Relaxed structures: PtBiTe

A uniaxial stress strained PtBiTe along [001]. Positive strain is tensile. Indices refer to the conventional cell of the ordered crystal (Pmn21). The atoms and the rest of the lattice relaxed, so that the only stress is the imposed one.

PtBiTe (Pmn21), +0.8% uniaxial strain along [001], relaxed in r2SCAN:
{"group": "Pmn2_1", "cell": {"a": 4.245, "b": 5.54, "c": 6.758}, "sites": [["Bi", "2a", 0, 0.0274, 0.3669], ["Pt", "2a", 0, 0.258, 0.9985], ["Te", "2a", 0, 0.4688, 0.6328]]}

PtBiTe (Pmn21), +0.8% uniaxial strain along [001], relaxed in PBEsol:
{"group": "Pmn2_1", "cell": {"a": 4.228, "b": 5.483, "c": 6.695}, "sites": [["Bi", "2a", 0, 0.0262, 0.3662], ["Pt", "2a", 0, 0.2617, 0.9986], ["Te", "2a", 0, 0.4709, 0.6333]]}

PtBiTe (Pmn21), +1.6% uniaxial strain along [001], relaxed in r2SCAN:
{"group": "Pmn2_1", "cell": {"a": 4.24, "b": 5.518, "c": 6.812}, "sites": [["Bi", "2a", 0, 0.0277, 0.3662], ["Pt", "2a", 0, 0.2578, 0.9985], ["Te", "2a", 0, 0.4684, 0.6334]]}

PtBiTe (Pmn21), +1.6% uniaxial strain along [001], relaxed in PBEsol:
{"group": "Pmn2_1", "cell": {"a": 4.223, "b": 5.458, "c": 6.748}, "sites": [["Bi", "2a", 0, 0.0265, 0.3654], ["Pt", "2a", 0, 0.2616, 0.9986], ["Te", "2a", 0, 0.4704, 0.6341]]}

PtBiTe (Pmn21), +2.4% uniaxial strain along [001], relaxed in r2SCAN:
{"group": "Pmn2_1", "cell": {"a": 4.235, "b": 5.495, "c": 6.865}, "sites": [["Bi", "2a", 0, 0.0281, 0.3657], ["Pt", "2a", 0, 0.2576, 0.9985], ["Te", "2a", 0, 0.4681, 0.6339]]}

PtBiTe (Pmn21), +2.4% uniaxial strain along [001], relaxed in PBEsol:
{"group": "Pmn2_1", "cell": {"a": 4.218, "b": 5.432, "c": 6.801}, "sites": [["Bi", "2a", 0, 0.0268, 0.3646], ["Pt", "2a", 0, 0.2615, 0.9986], ["Te", "2a", 0, 0.4699, 0.6348]]}

PtBiTe (Pmn21), +2.4% uniaxial strain along [001], relaxed in HSE06:
{"group": "Pmn2_1", "cell": {"a": 4.235, "b": 5.46, "c": 6.799}, "sites": [["Bi", "2a", 0, 0.0267, 0.366], ["Pt", "2a", 0, 0.2607, 0.9985], ["Te", "2a", 0, 0.4683, 0.6336]]}

PtBiTe (Pmn21), +2.4% uniaxial strain along [001], other dimensions held, relaxed in r2SCAN:
{"group": "Pmn2_1", "cell": {"a": 4.251, "b": 5.563, "c": 6.865}, "sites": [["Bi", "2a", 0, 0.0275, 0.3665], ["Pt", "2a", 0, 0.2572, 0.9985], ["Te", "2a", 0, 0.4682, 0.633]]}

PtBiTe (Pmn21), +2.4% uniaxial strain along [001], other dimensions held, relaxed in PBEsol:
{"group": "Pmn2_1", "cell": {"a": 4.232, "b": 5.509, "c": 6.801}, "sites": [["Bi", "2a", 0, 0.0264, 0.3657], ["Pt", "2a", 0, 0.2612, 0.9986], ["Te", "2a", 0, 0.4702, 0.6338]]}
